Relaxed structures: K2Li2PbO4

In K2Li2PbO4, every Li atom was replaced by Na or Ag. Each began in the structure of K2Li2PbO4, and the atoms and the lattice relaxed within its symmetry.

K2Li2PbO4 (C2/m), relaxed in LDA (SIESTA):
{"group": "C2/m", "cell": {"a": 12.038, "b": 3.352, "c": 6.158, "beta": 110.06}, "sites": [["K", "4i", 0.138, 0, 0.5562], ["Li", "4i", 0.1836, 0.5, 0.9926], ["O", "4i", 0.022, 0.5, 0.7728], ["O", "4i", 0.1945, 0, 0.1508], ["Pb", "2a", 0, 0, 0]]}

K2Na2PbO4 (C2/m), relaxed in r2SCAN (our DFT code):
{"group": "C2/m", "cell": {"a": 12.46, "b": 3.549, "c": 8.647, "beta": 127.26}, "sites": [["K", "4i", 0.1824, 0, 0.7956], ["Na", "4i", 0.1438, 0.5, 0.3834], ["O", "4i", 0.0639, 0.5, 0.897], ["O", "4i", 0.196, 0, 0.2815], ["Pb", "2a", 0, 0, 0]]}

K2Na2PbO4 (C2/m), relaxed in LDA (SIESTA):
{"group": "C2/m", "cell": {"a": 12.152, "b": 3.513, "c": 8.53, "beta": 126.52}, "sites": [["K", "4i", 0.1836, 0, 0.7963], ["Na", "4i", 0.142, 0.5, 0.3841], ["O", "4i", 0.0669, 0.5, 0.8955], ["O", "4i", 0.1997, 0, 0.2856], ["Pb", "2a", 0, 0, 0]]}
